Relaxed structures: AuO2

Films of AuO2 with (001) faces were cut to different thicknesses. Each has the bulk's composition, and bare surfaces. The in-plane lattice was held at the bulk's, and all atoms relaxed.

AuO2 (I41/amd), relaxed in PBEsol (VASP):
{"group": "I4_1/amd", "origin": 2, "cell": {"a": 4.157, "c": 9.479}, "sites": [["Au", "4a", 0, 0.25, 0.875], ["O", "8e", 0, 0.25, 0.0866]]}

The (001) surface of AuO2 (I41/amd), 4.7 Å film, relaxed in PBEsol (VASP):
6
Lattice="4.1568 0 0 0 4.1568 0 0 0 16.0916" pbc="T T F"
O 2.078 0 6.353
Au 2.078 2.078 6.786
O 0 2.078 7.126
O 2.078 2.078 8.965
Au 0 2.078 9.306
O 0 0 9.738

The (001) surface of AuO2 (I41/amd), 7.1 Å film, relaxed in PBEsol (VASP):
9
Lattice="4.1568 0 0 0 4.1568 0 0 0 18.4613" pbc="T T F"
O 2.078 0 6.372
Au 2.078 2.078 6.767
O 0 2.078 7.196
O 2.078 2.078 8.9
Au 0 2.078 9.231
O 0 0 9.562
O 0 2.078 11.265
Au 0 0 11.694
O 2.078 0 12.09

The (001) surface of AuO2 (I41/amd), 9.5 Å film, relaxed in PBEsol (VASP):
12
Lattice="4.1568 0 0 0 4.1568 0 0 0 20.831" pbc="T T F"
O 2.078 0 6.342
Au 2.078 2.078 6.743
O 0 2.078 7.178
O 2.078 2.078 8.886
Au 0 2.078 9.215
O 0 0 9.608
O 0 2.078 11.223
Au 0 0 11.616
O 2.078 0 11.945
O 0 0 13.653
Au 2.078 0 14.088
O 2.078 2.078 14.489

The (001) surface of AuO2 (I41/amd), 11.8 Å film, relaxed in PBEsol (VASP):
15
Lattice="4.1568 0 0 0 4.1568 0 0 0 23.2008" pbc="T T F"
O 2.078 0 6.321
Au 2.078 2.078 6.722
O 0 2.078 7.161
O 2.078 2.078 8.865
Au 0 2.078 9.197
O 0 0 9.591
O 0 2.078 11.21
Au 0 0 11.6
O 2.078 0 11.991
O 0 0 13.609
Au 2.078 0 14.004
O 2.078 2.078 14.336
O 2.078 0 16.04
Au 2.078 2.078 16.479
O 0 2.078 16.88
